Relaxed structures: B

Films of B with (10-11) faces were cut to different thicknesses. Each has the bulk's composition, and bare surfaces. The in-plane lattice was held at the bulk's, and all atoms relaxed.

B (R-3m), relaxed in LDA (GPAW):
{"group": "R-3m", "cell": {"a": 4.834, "c": 12.378}, "sites": [["B", "18h", 0.0614, 0.5307, 0.809], ["B", "18h", 0.0957, 0.5479, 0.0584]]}

B (R-3m), relaxed in SOGGA (VASP):
{"group": "R-3m", "cell": {"a": 4.87, "c": 12.499}, "sites": [["B", "18h", 0.0622, 0.5311, 0.8089], ["B", "18h", 0.0949, 0.5475, 0.0585]]}

The (10-11) surface of B (R-3m), 4.0 Å film, relaxed in r2SCAN (our DFT code):
12
Lattice="5.0397 -0.0066 0 -2.3752 4.2843 0 0 0 15.9623" pbc="T T F"
B 1.824 1.011 6.639
B 3.213 1.781 6.639
B 3.257 0.064 7.038
B 1.779 2.728 7.038
B 4.198 1.323 7.981
B 0.838 1.469 7.981
B 3.347 2.86 7.981
B -0.686 4.217 7.981
B 3.257 0.064 8.924
B 1.779 2.728 8.924
B 1.824 1.011 9.324
B 3.213 1.781 9.324

The (10-11) surface of B (R-3m), 4.0 Å film, relaxed in PBEsol (our DFT code):
12
Lattice="5.0284 0 0 -2.3643 4.2647 0 0 0 15.9623" pbc="T T F"
B 1.818 1.008 6.638
B 3.211 1.78 6.638
B 3.251 0.065 7.04
B 1.777 2.723 7.04
B 4.189 1.32 7.981
B 0.84 1.468 7.981
B 3.339 2.853 7.981
B -0.674 4.199 7.981
B 3.251 0.065 8.922
B 1.777 2.723 8.922
B 1.818 1.008 9.324
B 3.211 1.78 9.324

The (10-11) surface of B (R-3m), 4.0 Å film, relaxed in LDA (GPAW):
12
Lattice="4.9812 -0.0018 0 -2.3436 4.2274 0 0 0 15.9623" pbc="T T F"
B 1.798 0.997 6.648
B 3.182 1.764 6.648
B 3.22 0.064 7.047
B 1.76 2.697 7.047
B 4.147 1.307 7.981
B 0.833 1.454 7.981
B 3.305 2.825 7.981
B -0.669 4.163 7.981
B 3.22 0.064 8.915
B 1.76 2.697 8.915
B 1.798 0.997 9.314
B 3.182 1.764 9.314

The (10-11) surface of B (R-3m), 4.0 Å film, relaxed in SOGGA (VASP):
12
Lattice="5.0262 0.0026 0 -2.3611 4.2588 0 0 0 15.9623" pbc="T T F"
B 1.816 1.007 6.636
B 3.212 1.781 6.636
B 3.251 0.065 7.04
B 1.777 2.723 7.04
B 4.187 1.318 7.981
B 0.84 1.469 7.981
B 3.336 2.853 7.981
B -0.67 4.193 7.981
B 3.251 0.065 8.923
B 1.777 2.723 8.923
B 1.816 1.007 9.326
B 3.212 1.781 9.326

The (10-11) surface of B (R-3m), 8.0 Å film, relaxed in r2SCAN (our DFT code):
24
Lattice="5.0397 -0.0066 0 -2.3752 4.2843 0 0 0 19.9631" pbc="T T F"
B 1.819 1.009 6.642
B 3.202 1.775 6.691
B 3.263 0.061 7.084
B 1.78 2.735 7.084
B 0.809 1.462 7.945
B -0.706 4.196 7.945
B 4.197 1.328 7.997
B 3.35 2.856 7.997
B 3.201 0.127 8.89
B 1.804 2.647 8.89
B 1.674 0.928 9.364
B 3.23 1.791 9.454
B 1.802 3.8 10.509
B 0.694 0.385 10.599
B 4.207 1.179 11.073
B 3.229 2.943 11.073
B 0.699 1.401 12.018
B 1.683 2.735 11.966
B -0.816 4.135 12.018
B 0.836 4.263 11.966
B 4.145 1.245 12.879
B 3.252 2.855 12.879
B 0.549 0.304 13.321
B 1.83 3.815 13.272

The (10-11) surface of B (R-3m), 8.0 Å film, relaxed in PBEsol (our DFT code):
24
Lattice="5.0284 0 0 -2.3643 4.2647 0 0 0 19.9631" pbc="T T F"
B 1.818 1.008 6.648
B 3.204 1.776 6.695
B 3.26 0.065 7.091
B 1.782 2.73 7.091
B 4.189 1.325 8.007
B 0.813 1.463 7.953
B 3.343 2.851 8.007
B -0.693 4.179 7.953
B 3.199 0.123 8.897
B 1.799 2.648 8.897
B 1.678 0.93 9.369
B 3.229 1.79 9.462
B 1.8 3.785 10.501
B 0.687 0.381 10.594
B 4.194 1.188 11.066
B 3.229 2.927 11.066
B 0.693 1.396 12.01
B 1.685 2.725 11.956
B -0.813 4.113 12.01
B 0.839 4.25 11.956
B 4.133 1.246 12.872
B 3.246 2.845 12.872
B 0.546 0.303 13.315
B 1.824 3.799 13.268

The (10-11) surface of B (R-3m), 8.0 Å film, relaxed in LDA (GPAW):
24
Lattice="4.9812 -0.0018 0 -2.3436 4.2274 0 0 0 19.9631" pbc="T T F"
B 1.798 0.997 6.667
B 3.175 1.76 6.714
B 3.225 0.065 7.109
B 1.764 2.701 7.109
B 4.146 1.312 8.019
B 0.806 1.448 7.966
B 3.309 2.821 8.019
B -0.689 4.143 7.966
B 3.168 0.119 8.903
B 1.78 2.624 8.903
B 1.661 0.921 9.371
B 3.198 1.773 9.464
B 1.781 3.751 10.499
B 0.681 0.378 10.592
B 4.154 1.177 11.06
B 3.2 2.9 11.06
B 1.67 2.703 11.944
B 0.833 4.212 11.944
B 0.687 1.382 11.997
B -0.808 4.078 11.997
B 4.098 1.232 12.854
B 3.216 2.823 12.854
B 1.804 3.763 13.249
B 0.543 0.301 13.296

The (10-11) surface of B (R-3m), 8.0 Å film, relaxed in SOGGA (VASP):
24
Lattice="5.0262 0.0026 0 -2.3611 4.2588 0 0 0 19.9631" pbc="T T F"
B 1.817 1.007 6.647
B 3.208 1.778 6.696
B 3.259 0.066 7.09
B 1.782 2.729 7.09
B 4.189 1.324 8.011
B 0.814 1.464 7.955
B 3.342 2.851 8.011
B -0.688 4.174 7.955
B 3.2 0.121 8.9
B 1.798 2.65 8.9
B 1.68 0.931 9.372
B 3.231 1.791 9.465
B 1.798 3.781 10.498
B 0.684 0.379 10.591
B 4.19 1.192 11.063
B 3.231 2.922 11.063
B 0.691 1.396 12.008
B 1.687 2.721 11.952
B -0.811 4.105 12.008
B 0.84 4.248 11.952
B 4.131 1.248 12.873
B 3.247 2.843 12.873
B 0.547 0.303 13.316
B 1.822 3.794 13.267

The (10-11) surface of B (R-3m), 12.0 Å film, relaxed in r2SCAN (our DFT code):
36
Lattice="5.0397 -0.0066 0 -2.3752 4.2843 0 0 0 23.9638" pbc="T T F"
B 1.819 1.008 6.638
B 3.204 1.776 6.685
B 3.266 0.052 7.076
B 1.774 2.742 7.076
B 0.809 1.462 7.936
B -0.707 4.196 7.936
B 4.19 1.325 7.991
B 3.343 2.852 7.991
B 3.195 0.116 8.876
B 1.791 2.648 8.876
B 1.667 0.924 9.356
B 3.226 1.788 9.448
B 1.792 3.794 10.506
B 0.69 0.383 10.595
B 4.205 1.177 11.092
B 3.226 2.943 11.092
B 1.669 2.731 11.946
B 0.825 4.253 11.946
B 0.695 1.381 12.018
B -0.836 4.142 12.018
B 4.178 1.162 12.872
B 3.199 2.928 12.872
B 1.674 3.729 13.369
B 0.572 0.317 13.458
B -0.862 2.323 14.516
B 0.697 3.187 14.608
B 0.573 1.463 15.088
B -0.831 3.995 15.088
B 4.061 1.253 15.973
B 1.555 2.65 16.028
B 3.214 2.78 15.973
B 0.696 4.2 16.028
B 0.59 1.369 16.887
B -0.901 4.06 16.887
B -0.84 2.335 17.279
B 0.545 3.103 17.325

The (10-11) surface of B (R-3m), 12.0 Å film, relaxed in PBEsol (our DFT code):
36
Lattice="5.0284 0 0 -2.3643 4.2647 0 0 0 23.9638" pbc="T T F"
B 1.821 1.009 6.65
B 3.208 1.779 6.699
B 3.265 0.058 7.092
B 1.779 2.738 7.092
B 4.186 1.324 8.01
B 0.816 1.464 7.951
B 3.34 2.849 8.01
B -0.691 4.181 7.951
B 3.197 0.114 8.892
B 1.791 2.651 8.892
B 1.673 0.928 9.37
B 3.228 1.789 9.465
B 1.792 3.781 10.505
B 0.687 0.381 10.598
B 4.194 1.186 11.091
B 3.228 2.929 11.091
B 1.674 2.721 11.944
B 0.83 4.243 11.944
B 0.691 1.378 12.02
B -0.83 4.121 12.02
B 4.165 1.17 12.872
B 3.199 2.913 12.872
B 1.677 3.718 13.365
B 0.572 0.317 13.459
B -0.863 2.309 14.499
B 0.691 3.171 14.594
B 0.574 1.448 15.072
B -0.832 3.984 15.072
B 4.052 1.249 15.954
B 1.548 2.635 16.013
B 3.207 2.775 15.954
B 0.691 4.182 16.013
B 0.585 1.36 16.872
B -0.901 4.04 16.872
B -0.844 2.32 17.264
B 0.544 3.089 17.314

The (10-11) surface of B (R-3m), 12.0 Å film, relaxed in LDA (GPAW):
36
Lattice="4.9812 -0.0018 0 -2.3436 4.2274 0 0 0 23.9638" pbc="T T F"
B 1.8 0.998 6.685
B 3.177 1.761 6.734
B 3.228 0.06 7.123
B 1.761 2.705 7.123
B 4.143 1.31 8.038
B 0.806 1.448 7.98
B 3.306 2.82 8.038
B -0.689 4.144 7.98
B 3.164 0.111 8.911
B 1.771 2.624 8.911
B 1.657 0.919 9.386
B 3.195 1.771 9.481
B 1.773 3.746 10.515
B 0.68 0.377 10.61
B 4.154 1.174 11.098
B 3.197 2.901 11.098
B 1.658 2.697 11.944
B 0.822 4.204 11.944
B 0.683 1.364 12.02
B -0.825 4.084 12.02
B 4.125 1.158 12.866
B 3.168 2.885 12.866
B 0.568 0.315 13.449
B 1.661 3.684 13.354
B -0.855 2.29 14.483
B 0.684 3.142 14.578
B 0.57 1.437 15.053
B -0.823 3.95 15.053
B 4.016 1.24 15.926
B 3.179 2.749 15.926
B 1.535 2.613 15.984
B 0.686 4.144 15.984
B 0.58 1.356 16.84
B -0.887 4.001 16.84
B -0.836 2.3 17.23
B 0.541 3.063 17.279

The (10-11) surface of B (R-3m), 12.0 Å film, relaxed in SOGGA (VASP):
36
Lattice="5.0262 0.0026 0 -2.3611 4.2588 0 0 0 23.9638" pbc="T T F"
B 1.821 1.009 6.651
B 3.213 1.781 6.701
B 3.266 0.059 7.092
B 1.781 2.739 7.092
B 4.187 1.323 8.016
B 0.819 1.466 7.955
B 3.34 2.85 8.016
B -0.684 4.177 7.955
B 3.199 0.113 8.896
B 1.791 2.653 8.896
B 1.677 0.93 9.374
B 3.231 1.791 9.47
B 1.792 3.777 10.503
B 0.686 0.38 10.598
B 4.192 1.19 11.09
B 3.23 2.925 11.09
B 1.676 2.718 11.943
B 0.832 4.241 11.943
B 0.689 1.378 12.021
B -0.827 4.113 12.021
B 4.161 1.173 12.874
B 3.2 2.908 12.874
B 1.68 3.715 13.366
B 0.573 0.318 13.461
B -0.866 2.304 14.494
B 0.689 3.166 14.59
B 0.575 1.442 15.068
B -0.833 3.982 15.068
B 4.051 1.248 15.948
B 3.205 2.775 15.948
B 1.547 2.63 16.009
B 0.688 4.177 16.009
B 0.585 1.357 16.872
B -0.901 4.036 16.872
B -0.847 2.314 17.262
B 0.545 3.086 17.313
